Computed properties of Sc3SeS (P2/m)

This crystal was modelled from In3Se2 (R-3m) by replacing 50% of the Se by S in an ordered pattern, then replacing In by Sc.

The geometry is from r2SCAN (our DFT code, 500 eV cutoff) under symmetry constraints. Values from PBEsol (our DFT code), the machine-learned potential SevenNet-0 and vdW-DF3-opt2 (Quantum ESPRESSO) follow a separate relaxation.

Computing times, on virtual CPUs of a shared AMD EPYC server
Method | k-points | One run
r2SCAN (our DFT code) | 8×5×4 | 64 s on 1 CPU
PBEsol (our DFT code) | 8×5×4 | 43 s on 1 CPU
vdW-DF3-opt2 (Quantum ESPRESSO) | 8×5×4 | not given
r2SCAN+SOC (our DFT code) | 8×5×4 | 86 s on 2 CPUs
SevenNet-0 | n/a | under 1 s on 1 CPU
One run is the wall time to compute the 10-atom cell from scratch, at fixed geometry with those k-points, plus any analysis of its bands, orbitals and charges, which differs between methods.

The formation energy's elemental references include the S8 molecule. vdW-DF3-opt2 is a nonlocal van der Waals functional of the third generation, whose exchange and kernel were fitted together to molecular dimers. The density of states is a broadened average over interpolated bands, and can be 20% or more from the value at the Fermi level itself.

The crystal is monoclinic (P2/m). Its primitive cell in fractional coordinates:
a, b, c = 3.656, 6.361, 9.178 Å; α, β, γ = 103.44°, 90°, 90°
Se 0.5 0.104 0.816
Se 0.5 0.896 0.184
S 0 0.611 0.8289
S 0 0.389 0.1711
Sc 0 0 0
Sc 0.5 0.5 0
Sc 0 0.7645 0.3604
Sc 0.5 0.3047 0.3548
Sc 0 0.2355 0.6396
Sc 0.5 0.6953 0.6452

At 0 K, r2SCAN finds no imaginary vibration at the zone centre.

Property | Method and value
Formation energy (eV/atom) | r2SCAN gives −1.577, PBEsol gives −1.458, SevenNet-0 gives −1.341
Volume per atom (Å³) | r2SCAN gives 20.76, PBEsol gives 19.99, SevenNet-0 gives 20.83, vdW-DF3-opt2 gives 20.33
Bulk modulus (GPa) | PBEsol gives 82, SevenNet-0 gives 52
Density of states at E_F (states/eV per atom) | r2SCAN gives 0.76, PBEsol gives 0.88, vdW-DF3-opt2 gives 0.88
Shear modulus (GPa) | PBEsol gives 45, SevenNet-0 gives 17
Debye temperature from elasticity (K) | PBEsol gives 404, SevenNet-0 gives 251

It has no band gap in r2SCAN, and the states at the Fermi level are mainly Sc d.